Relaxed structures: Hg5Zn3Te8

One point defect at a time was put into Hg5Zn3Te8: Te vacancy (site 4 of 8); Zn-on-Te antisite (site 4 of 8). The perfect cell has 32 atoms. Its lattice was held, and the atoms relaxed.

Hg5Zn3Te8 (P1), relaxed in r2SCAN+D3(BJ):
32
Lattice="0.0002 8.9683 -0.0002 9.8175 2.2422 0.0007 -0.5177 -2.2418 -11.6691" pbc="T T T"
Te 4.059 0.001 -10.536
Te 4.059 4.485 -10.536
Hg 5.717 2.244 -10.17
Hg 5.717 6.728 -10.17
Te 0.318 2.244 -9.045
Te 0.318 6.728 -9.045
Hg 1.961 0.002 -8.673
Hg 1.961 4.487 -8.673
Te 6.85 2.242 -7.582
Te 6.85 6.726 -7.582
Zn 8.247 4.485 -7.199
Zn 8.248 8.969 -7.199
Te 2.995 0.001 -6.066
Te 2.995 4.485 -6.066
Hg 4.672 2.245 -5.783
Hg 4.672 6.729 -5.783
Te 9.331 4.483 -4.762
Te 9.331 8.967 -4.762
Zn 0.95 -0.001 -4.395
Zn 0.95 4.484 -4.395
Te 5.935 2.239 -3.264
Te 5.936 6.723 -3.264
Zn 7.342 4.482 -3.002
Zn 7.342 8.966 -3.002
Te 2.045 4.483 -1.992
Te 2.045 8.967 -1.992
Hg 3.702 2.241 -1.548
Hg 3.702 6.726 -1.548
Te 8.203 4.484 -0.519
Te 8.203 8.968 -0.519
Hg 0.006 0.001 -0.061
Hg 0.006 4.485 -0.061

A neutral Te vacancy (site 4 of 8) in Hg5Zn3Te8 (P1), 32-atom cell, relaxed in r2SCAN:
31
Lattice="0.0001 9.0237 -0.0002 9.881 2.256 0.0005 -0.5207 -2.2557 -11.7384" pbc="T T T"
Hg 8.723 4.488 -11.691
Te 3.977 -0.024 -10.39
Te 4.11 4.539 -10.415
Hg 5.827 6.837 -10.415
Hg 5.801 2.2 -10.306
Te 0.115 6.784 -9.291
Te 0.252 2.254 -9.086
Hg 1.718 4.632 -8.67
Hg 1.672 -0.119 -8.484
Te 6.864 2.246 -7.597
Te 6.84 6.781 -7.625
Zn 8.329 9.001 -7.257
Zn 8.261 4.537 -7.233
Te 2.948 4.526 -6.102
Te 2.975 -0.013 -5.971
Hg 4.657 2.302 -5.859
Hg 4.705 6.715 -5.803
Te 9.298 4.554 -4.707
Te 9.299 8.991 -4.711
Zn 0.734 0.005 -4.628
Zn 0.995 4.521 -4.338
Te 5.9 2.241 -3.262
Te 5.937 6.773 -3.207
Zn 7.351 4.506 -2.817
Zn 7.358 9.025 -2.788
Hg 1.623 0.075 -1.914
Te 1.874 4.502 -1.838
Hg 3.937 2.645 -1.33
Hg 3.934 6.322 -1.308
Te 8.486 9.325 -0.452
Te 8.411 4.192 -0.445

A neutral Te vacancy (site 4 of 8) in Hg5Zn3Te8 (P1), 32-atom cell, relaxed in PBEsol:
31
Lattice="0 8.9495 0.0004 9.7934 2.2373 0.0028 -0.5187 -2.2379 -11.6368" pbc="T T T"
Hg 8.807 4.448 -11.571
Te 3.97 -0.028 -10.296
Te 4.098 4.503 -10.331
Hg 5.809 6.776 -10.274
Hg 5.756 2.186 -10.172
Te 0.115 6.726 -9.279
Te 0.285 2.244 -8.996
Hg 1.751 4.618 -8.626
Hg 1.69 -0.131 -8.454
Te 6.783 6.729 -7.554
Te 6.811 2.223 -7.522
Zn 8.187 4.498 -7.175
Zn 8.279 8.93 -7.222
Te 2.937 4.488 -6.066
Te 2.93 -0.015 -5.926
Hg 4.607 2.258 -5.787
Hg 4.647 6.685 -5.742
Te 9.222 4.52 -4.692
Te 9.22 8.911 -4.701
Zn 0.765 0.002 -4.465
Zn 0.971 4.483 -4.337
Te 5.881 2.225 -3.243
Te 5.896 6.712 -3.193
Zn 7.315 4.478 -2.809
Zn 7.316 8.938 -2.78
Hg 0.956 0.082 -1.787
Te 1.865 4.45 -1.843
Hg 3.949 2.658 -1.317
Hg 3.93 6.23 -1.301
Te 8.343 4.172 -0.429
Te 8.426 9.237 -0.446

A neutral Te vacancy (site 4 of 8) in Hg5Zn3Te8 (P1), 32-atom cell, relaxed in r2SCAN+D3(BJ):
31
Lattice="0.0002 8.9683 -0.0002 9.8175 2.2422 0.0007 -0.5177 -2.2418 -11.6691" pbc="T T T"
Hg 8.67 4.455 -11.616
Te 4.093 4.533 -10.359
Te 3.942 -0.026 -10.322
Hg 5.756 2.192 -10.262
Hg 5.821 6.82 -10.348
Te 0.104 6.746 -9.273
Te 0.261 2.242 -9.036
Hg 1.72 4.618 -8.639
Hg 1.66 -0.129 -8.427
Te 6.819 2.235 -7.563
Te 6.799 6.739 -7.576
Zn 8.214 4.506 -7.19
Zn 8.279 8.95 -7.226
Te 2.917 4.502 -6.069
Te 2.957 -0.015 -5.926
Hg 4.623 2.292 -5.834
Hg 4.678 6.669 -5.756
Te 9.23 4.523 -4.671
Te 9.234 8.936 -4.688
Zn 0.733 0.005 -4.577
Zn 0.971 4.492 -4.316
Te 5.848 2.222 -3.244
Te 5.89 6.735 -3.173
Zn 7.288 4.474 -2.792
Zn 7.308 8.974 -2.771
Hg 1.702 9.002 -1.876
Te 1.841 4.469 -1.824
Hg 3.878 2.596 -1.324
Hg 3.859 6.317 -1.301
Te 8.462 9.282 -0.457
Te 8.368 4.147 -0.442

A neutral Zn-on-Te antisite (site 4 of 8) in Hg5Zn3Te8 (P1), 32-atom cell, relaxed in r2SCAN:
32
Lattice="0.0001 9.0237 -0.0002 9.881 2.256 0.0005 -0.5207 -2.2557 -11.7384" pbc="T T T"
Hg 8.947 0.007 -11.38
Te 4.151 0.045 -10.664
Te 4.092 4.51 -10.739
Hg 5.827 2.317 -10.255
Hg 5.692 6.754 -10.179
Te 0.38 2.259 -9.083
Te 0.471 6.791 -9.011
Hg 2.12 4.46 -8.754
Hg 2.151 0.085 -8.724
Te 6.907 2.253 -7.609
Te 6.917 6.768 -7.63
Zn 8.315 4.502 -7.271
Zn 8.335 9.028 -7.281
Te 3.067 4.514 -6.105
Te 3.075 0.016 -6.047
Hg 4.791 2.294 -5.668
Hg 4.765 6.759 -5.733
Te 9.388 4.517 -4.801
Te 9.376 8.978 -4.806
Zn 0.851 -0.034 -4.627
Zn 0.991 4.495 -4.436
Te 6.001 6.784 -3.206
Te 5.896 2.25 -3.106
Zn 7.359 4.459 -3.036
Zn 7.372 9.084 -3.047
Zn 2.031 8.946 -2.42
Te 2.149 4.495 -2.055
Hg 3.488 6.957 -1.692
Hg 3.247 1.925 -1.42
Te 8.349 4.603 -0.561
Te 8.274 8.978 -0.527
Hg 0.192 4.586 -0.067

A neutral Zn-on-Te antisite (site 4 of 8) in Hg5Zn3Te8 (P1), 32-atom cell, relaxed in PBEsol:
32
Lattice="0 8.9495 0.0004 9.7934 2.2373 0.0028 -0.5187 -2.2379 -11.6368" pbc="T T T"
Hg 9.143 0.003 -11.627
Te 4.095 4.463 -10.666
Te 4.07 0.008 -10.553
Hg 5.745 2.235 -10.144
Hg 5.67 6.707 -10.096
Te 0.409 2.24 -9.007
Te 0.428 6.703 -9.042
Hg 2.123 4.46 -8.709
Hg 2.066 0.006 -8.601
Te 6.858 2.228 -7.542
Te 6.86 6.709 -7.548
Zn 8.27 4.464 -7.217
Zn 8.276 8.948 -7.234
Te 3.035 4.471 -6.064
Te 3.035 -0.004 -5.951
Hg 4.729 2.259 -5.667
Hg 4.728 6.684 -5.677
Te 9.314 8.91 -4.751
Te 9.297 4.494 -4.736
Zn 0.847 -0.008 -4.512
Zn 0.998 4.459 -4.372
Te 5.864 2.21 -3.118
Te 5.873 6.726 -3.135
Zn 7.271 4.462 -2.99
Zn 7.311 8.948 -3.012
Zn 1.742 0.044 -2.055
Te 2.138 4.474 -2.005
Hg 3.354 7.004 -1.637
Hg 3.39 1.978 -1.528
Te 8.247 4.539 -0.541
Te 8.218 8.905 -0.518
Hg 0.147 4.504 -0.064

A neutral Zn-on-Te antisite (site 4 of 8) in Hg5Zn3Te8 (P1), 32-atom cell, relaxed in r2SCAN+D3(BJ):
32
Lattice="0.0002 8.9683 -0.0002 9.8175 2.2422 0.0007 -0.5177 -2.2418 -11.6691" pbc="T T T"
Hg 9.093 0.024 -11.563
Te 4.106 4.473 -10.724
Te 4.118 0.04 -10.58
Hg 5.816 2.28 -10.183
Hg 5.683 6.718 -10.149
Te 0.413 2.236 -9.025
Te 0.47 6.739 -9.043
Hg 2.152 4.451 -8.748
Hg 2.152 0.041 -8.597
Te 6.873 2.232 -7.553
Te 6.872 6.726 -7.592
Zn 8.302 8.961 -7.281
Zn 8.275 4.48 -7.246
Te 3.041 4.482 -6.087
Te 3.033 0.011 -5.926
Hg 4.74 6.707 -5.694
Hg 4.76 2.283 -5.624
Te 9.3 4.502 -4.766
Te 9.318 8.91 -4.797
Zn 0.805 -0.024 -4.524
Zn 0.989 4.46 -4.395
Te 5.915 6.745 -3.156
Te 5.85 2.217 -3.064
Zn 7.28 4.447 -3.005
Zn 7.327 8.997 -3.039
Zn 1.658 8.927 -2.151
Te 2.201 4.463 -2.056
Hg 3.359 7.046 -1.7
Hg 3.224 1.859 -1.413
Te 8.311 4.594 -0.565
Te 8.273 8.92 -0.543
Hg 0.261 4.551 -0.077
